Relaxed structures: RbLiZnSe2

In RbLiZnSe2, a fraction x of the Zn atoms was replaced by Cd. Every composition used one cell of 10 atoms with 2 of these sites, and the atoms and the lattice relaxed.

RbLiZnSe2 (I-4m2), relaxed in PBEsol (VASP):
{"group": "I-4m2", "cell": {"a": 4.113, "c": 13.979}, "sites": [["Li", "2c", 0, 0.5, 0.25], ["Rb", "2a", 0, 0, 0], ["Se", "4e", 0, 0, 0.3529], ["Zn", "2d", 0, 0.5, 0.75]]}

RbLiZnSe2 (started in I-4m2), relaxed in vdW-DF-C09 (SIESTA):
{"group": "F222", "cell": {"a": 5.838, "b": 5.839, "c": 13.795}, "sites": [["Li", "4c", 0.25, 0.25, 0.25], ["Rb", "4a", 0, 0, 0], ["Se", "8g", 0, 0, 0.3562], ["Zn", "4d", 0.25, 0.25, 0.75]]}

Rb2Li2ZnCdSe4 (C222), relaxed in PBEsol (VASP):
{"group": "C222", "cell": {"a": 5.952, "b": 14.073, "c": 5.947}, "sites": [["Cd", "2d", 0, 0, 0.5], ["Li", "2a", 0, 0, 0], ["Li", "2c", 0, 0.5, 0.5], ["Rb", "4k", 0.25, 0.25, 0.747], ["Se", "8l", 0.2374, 0.3941, 0.2372], ["Zn", "2b", 0, 0.5, 0]]}

Rb2Li2ZnCdSe4 (C222), relaxed in SCAN+rVV10 (VASP):
{"group": "C222", "cell": {"a": 5.958, "b": 14.099, "c": 5.963}, "sites": [["Cd", "2b", 0, 0.5, 0], ["Li", "2a", 0, 0, 0], ["Li", "2c", 0, 0.5, 0.5], ["Rb", "4k", 0.25, 0.25, 0.7538], ["Se", "8l", 0.2372, 0.1052, 0.263], ["Zn", "2d", 0, 0, 0.5]]}

Rb2Li2ZnCdSe4 (C222), relaxed in HSE06 (VASP):
{"group": "C222", "cell": {"a": 6.029, "b": 14.37, "c": 6.031}, "sites": [["Cd", "2d", 0, 0, 0.5], ["Li", "2a", 0, 0, 0], ["Li", "2c", 0, 0.5, 0.5], ["Rb", "4k", 0.25, 0.25, 0.7492], ["Se", "8l", 0.238, 0.3974, 0.238], ["Zn", "2b", 0, 0.5, 0]]}

Rb2Li2ZnCdSe4 (C222), relaxed in vdW-DF-C09 (SIESTA):
{"group": "C222", "cell": {"a": 5.967, "b": 13.926, "c": 5.96}, "sites": [["Cd", "2d", 0, 0, 0.5], ["Li", "2a", 0, 0, 0], ["Li", "2c", 0, 0.5, 0.5], ["Rb", "4k", 0.25, 0.25, 0.746], ["Se", "8l", 0.2382, 0.391, 0.2378], ["Zn", "2b", 0, 0.5, 0]]}

RbLiCdSe2 (I-4m2), relaxed in PBEsol (VASP):
{"group": "I-4m2", "cell": {"a": 4.296, "c": 14.184}, "sites": [["Cd", "2d", 0, 0.5, 0.75], ["Li", "2c", 0, 0.5, 0.25], ["Rb", "2a", 0, 0, 0], ["Se", "4e", 0, 0, 0.3597]]}

RbLiCdSe2 (I-4m2), relaxed in HSE06 (VASP):
{"group": "I-4m2", "cell": {"a": 4.354, "c": 14.501}, "sites": [["Cd", "2d", 0, 0.5, 0.75], ["Li", "2c", 0, 0.5, 0.25], ["Rb", "2a", 0, 0, 0], ["Se", "4e", 0, 0, 0.356]]}

RbLiCdSe2 (started in I-4m2), relaxed in vdW-DF-C09 (SIESTA):
{"group": "F222", "cell": {"a": 6.08, "b": 6.082, "c": 14.071}, "sites": [["Cd", "4d", 0.25, 0.25, 0.75], ["Li", "4c", 0.25, 0.25, 0.25], ["Rb", "4a", 0, 0, 0], ["Se", "8g", 0, 0, 0.3627]]}
